Relaxed structures: Si2CGe

Biaxial strain was applied to Si2CGe in the (001) plane. Positive strain is tensile. Indices refer to the conventional cell of the ordered crystal (Pm). The atoms and the rest of the lattice relaxed, so that the only stress is the imposed one.

Si2CGe (Pm), relaxed in PBE (CP2K):
{"group": "Pm", "cell": {"a": 6.242, "b": 3.443, "c": 8.496, "beta": 90.09}, "sites": [["C", "1a", 0.3271, 0, 0.3314], ["C", "1b", 0.2004, 0.5, 0.6486], ["C", "1b", 0.4659, 0.5, 0.0179], ["Ge", "1a", 0.6644, 0, 0.6829], ["Ge", "1a", 0.9937, 0, 0.9799], ["Ge", "1b", 0.8223, 0.5, 0.3367], ["Si", "1a", 0.0437, 0, 0.25], ["Si", "1a", 0.3197, 0, 0.5593], ["Si", "1a", 0.607, 0, 0.9572], ["Si", "1b", 0.2086, 0.5, 0.881], ["Si", "1b", 0.4518, 0.5, 0.2469], ["Si", "1b", 0.8953, 0.5, 0.6084]]}

Si2CGe (Pm), -0.75% biaxial strain in the (001) plane, relaxed in PBEsol (GPAW):
{"group": "Pm", "cell": {"a": 6.165, "b": 3.377, "c": 8.472, "beta": 90.03}, "sites": [["C", "1a", 0.3278, 0, 0.6686], ["C", "1b", 0.2039, 0.5, 0.3521], ["C", "1b", 0.4651, 0.5, 0.9807], ["Ge", "1a", 0.6633, 0, 0.3152], ["Ge", "1a", 0.9905, 0, 0.021], ["Ge", "1b", 0.8186, 0.5, 0.6621], ["Si", "1a", 0.0432, 0, 0.7512], ["Si", "1a", 0.3216, 0, 0.4418], ["Si", "1a", 0.6053, 0, 0.0416], ["Si", "1b", 0.2113, 0.5, 0.1209], ["Si", "1b", 0.451, 0.5, 0.7527], ["Si", "1b", 0.8984, 0.5, 0.3921]]}

Si2CGe (Pm), -0.75% biaxial strain in the (001) plane, relaxed in PBE (CP2K):
{"group": "Pm", "cell": {"a": 6.195, "b": 3.417, "c": 8.52, "beta": 90.04}, "sites": [["C", "1a", 0.3276, 0, 0.3315], ["C", "1b", 0.2011, 0.5, 0.6484], ["C", "1b", 0.4658, 0.5, 0.0184], ["Ge", "1a", 0.6639, 0, 0.6838], ["Ge", "1a", 0.9932, 0, 0.9803], ["Ge", "1b", 0.8215, 0.5, 0.3373], ["Si", "1a", 0.0436, 0, 0.2495], ["Si", "1a", 0.3202, 0, 0.5588], ["Si", "1a", 0.6065, 0, 0.9572], ["Si", "1b", 0.2092, 0.5, 0.8801], ["Si", "1b", 0.4518, 0.5, 0.2467], ["Si", "1b", 0.8956, 0.5, 0.6078]]}

Si2CGe (Pm), -1.5% biaxial strain in the (001) plane, relaxed in PBEsol (GPAW):
{"group": "Pm", "cell": {"a": 6.118, "b": 3.352, "c": 8.508, "beta": 90.26}, "sites": [["C", "1a", 0.328, 0, 0.6684], ["C", "1b", 0.2045, 0.5, 0.3525], ["C", "1b", 0.4646, 0.5, 0.9801], ["Ge", "1a", 0.6624, 0, 0.3138], ["Ge", "1a", 0.9904, 0, 0.02], ["Ge", "1b", 0.8172, 0.5, 0.6611], ["Si", "1a", 0.0432, 0, 0.7516], ["Si", "1a", 0.3224, 0, 0.4427], ["Si", "1a", 0.6052, 0, 0.0413], ["Si", "1b", 0.2125, 0.5, 0.1224], ["Si", "1b", 0.4509, 0.5, 0.7532], ["Si", "1b", 0.8988, 0.5, 0.393]]}

Si2CGe (Pm), -1.5% biaxial strain in the (001) plane, relaxed in PBE (CP2K):
{"group": "Pm", "cell": {"a": 6.148, "b": 3.391, "c": 8.549, "beta": 90.09}, "sites": [["C", "1a", 0.3279, 0, 0.6683], ["C", "1b", 0.2019, 0.5, 0.3519], ["C", "1b", 0.4656, 0.5, 0.981], ["Ge", "1a", 0.6633, 0, 0.315], ["Ge", "1a", 0.9927, 0, 0.0191], ["Ge", "1b", 0.8204, 0.5, 0.6619], ["Si", "1a", 0.0434, 0, 0.7509], ["Si", "1a", 0.3208, 0, 0.4419], ["Si", "1a", 0.6061, 0, 0.0426], ["Si", "1b", 0.2101, 0.5, 0.121], ["Si", "1b", 0.4517, 0.5, 0.7535], ["Si", "1b", 0.8961, 0.5, 0.3929]]}

Si2CGe (Pm), -2.25% biaxial strain in the (001) plane, relaxed in PBEsol (GPAW):
{"group": "Pm", "cell": {"a": 6.072, "b": 3.326, "c": 8.544, "beta": 90.49}, "sites": [["C", "1a", 0.3281, 0, 0.6683], ["C", "1b", 0.2051, 0.5, 0.3529], ["C", "1b", 0.4642, 0.5, 0.9795], ["Ge", "1a", 0.6615, 0, 0.3123], ["Ge", "1a", 0.9904, 0, 0.0192], ["Ge", "1b", 0.8158, 0.5, 0.66], ["Si", "1a", 0.043, 0, 0.752], ["Si", "1a", 0.3232, 0, 0.4436], ["Si", "1a", 0.605, 0, 0.0409], ["Si", "1b", 0.2139, 0.5, 0.1239], ["Si", "1b", 0.4508, 0.5, 0.7536], ["Si", "1b", 0.8991, 0.5, 0.3938]]}

Si2CGe (Pm), -2.25% biaxial strain in the (001) plane, relaxed in PBE (CP2K):
{"group": "Pm", "cell": {"a": 6.102, "b": 3.365, "c": 8.582, "beta": 90.3}, "sites": [["C", "1a", 0.3281, 0, 0.6682], ["C", "1b", 0.2025, 0.5, 0.3523], ["C", "1b", 0.4654, 0.5, 0.9804], ["Ge", "1a", 0.6623, 0, 0.3136], ["Ge", "1a", 0.9924, 0, 0.0183], ["Ge", "1b", 0.819, 0.5, 0.6609], ["Si", "1a", 0.0432, 0, 0.7513], ["Si", "1a", 0.3215, 0, 0.4427], ["Si", "1a", 0.606, 0, 0.0423], ["Si", "1b", 0.2114, 0.5, 0.1224], ["Si", "1b", 0.4516, 0.5, 0.7539], ["Si", "1b", 0.8965, 0.5, 0.3936]]}

Si2CGe (Pm), -2.25% biaxial strain in the (001) plane, other dimensions held, relaxed in PBEsol (GPAW):
{"group": "Pm", "cell": {"a": 6.071, "b": 3.326, "c": 8.441, "beta": 90.08}, "sites": [["C", "1a", 0.3281, 0, 0.3315], ["C", "1b", 0.2065, 0.5, 0.6473], ["C", "1b", 0.4642, 0.5, 0.0204], ["Ge", "1a", 0.663, 0, 0.6868], ["Ge", "1a", 0.9895, 0, 0.9786], ["Ge", "1b", 0.8161, 0.5, 0.339], ["Si", "1a", 0.0424, 0, 0.2477], ["Si", "1a", 0.3231, 0, 0.5571], ["Si", "1a", 0.6041, 0, 0.9597], ["Si", "1b", 0.2131, 0.5, 0.877], ["Si", "1b", 0.4499, 0.5, 0.2474], ["Si", "1b", 0.8999, 0.5, 0.6075]]}

Si2CGe (Pm), -2.25% biaxial strain in the (001) plane, other dimensions held, relaxed in PBE (CP2K):
{"group": "Pm", "cell": {"a": 6.102, "b": 3.365, "c": 8.496, "beta": 90.09}, "sites": [["C", "1a", 0.3283, 0, 0.3317], ["C", "1b", 0.2036, 0.5, 0.6478], ["C", "1b", 0.4651, 0.5, 0.0195], ["Ge", "1a", 0.6635, 0, 0.6857], ["Ge", "1a", 0.9918, 0, 0.9802], ["Ge", "1b", 0.8193, 0.5, 0.3383], ["Si", "1a", 0.043, 0, 0.2486], ["Si", "1a", 0.3214, 0, 0.5578], ["Si", "1a", 0.6052, 0, 0.9582], ["Si", "1b", 0.2108, 0.5, 0.8782], ["Si", "1b", 0.451, 0.5, 0.2468], ["Si", "1b", 0.8971, 0.5, 0.6072]]}
